Relaxed structures: Cs2Mg2Br3I3

In Cs2Mg2Br3I3, a fraction x of the Cs atoms was replaced by Rb. Every composition used one cell of 10 atoms with 2 of these sites, and the atoms and the lattice relaxed.

Cs2Mg2Br3I3 (P-6m2), relaxed in RPBE (GPAW):
{"group": "P-6m2", "cell": {"a": 8.561, "c": 7.061}, "sites": [["Br", "3j", 0.1451, 0.2902, 0], ["Cs", "1d", "1/3", "2/3", 0.5], ["Cs", "1e", "2/3", "1/3", 0], ["I", "3k", 0.3171, 0.1585, 0.5], ["Mg", "2g", 0, 0, 0.2376]]}

Cs2Mg2Br3I3 (P-6m2), relaxed in BLYP+D3 (SIESTA):
{"group": "P-6m2", "cell": {"a": 8.15, "c": 6.9}, "sites": [["Br", "3j", 0.156, 0.312, 0], ["Cs", "1d", "1/3", "2/3", 0.5], ["Cs", "1e", "2/3", "1/3", 0], ["I", "3k", 0.3309, 0.1655, 0.5], ["Mg", "2g", 0, 0, 0.238]]}

CsRbMg2Br3I3 (P-6m2), relaxed in RPBE (GPAW):
{"group": "P-6m2", "cell": {"a": 8.469, "c": 7.019}, "sites": [["Br", "3j", 0.1467, 0.2935, 0], ["Cs", "1d", "1/3", "2/3", 0.5], ["I", "3k", 0.3211, 0.1606, 0.5], ["Mg", "2g", 0, 0, 0.238], ["Rb", "1e", "2/3", "1/3", 0]]}

CsRbMg2Br3I3 (P-6m2), relaxed in BLYP+D3 (SIESTA):
{"group": "P-6m2", "cell": {"a": 8.06, "c": 6.843}, "sites": [["Br", "3j", 0.1577, 0.3153, 0], ["Cs", "1d", "1/3", "2/3", 0.5], ["I", "3k", 0.3347, 0.1674, 0.5], ["Mg", "2g", 0, 0, 0.2383], ["Rb", "1e", "2/3", "1/3", 0]]}

Rb2Mg2Br3I3 (P-6m2), unstable to distortion according to a learned potential, relaxed in RPBE (GPAW):
{"group": "P-6m2", "cell": {"a": 8.351, "c": 7.015}, "sites": [["Br", "3j", 0.1489, 0.2979, 0], ["I", "3k", 0.3242, 0.1621, 0.5], ["Mg", "2g", 0, 0, 0.2378], ["Rb", "1d", "1/3", "2/3", 0.5], ["Rb", "1e", "2/3", "1/3", 0]]}

Rb2Mg2Br3I3 (P-6m2), unstable to distortion according to a learned potential, relaxed in BLYP+D3 (SIESTA):
{"group": "P-6m2", "cell": {"a": 7.966, "c": 6.822}, "sites": [["Br", "3j", 0.1601, 0.3202, 0], ["I", "3k", 0.3362, 0.1681, 0.5], ["Mg", "2g", 0, 0, 0.2376], ["Rb", "1d", "1/3", "2/3", 0.5], ["Rb", "1e", "2/3", "1/3", 0]]}
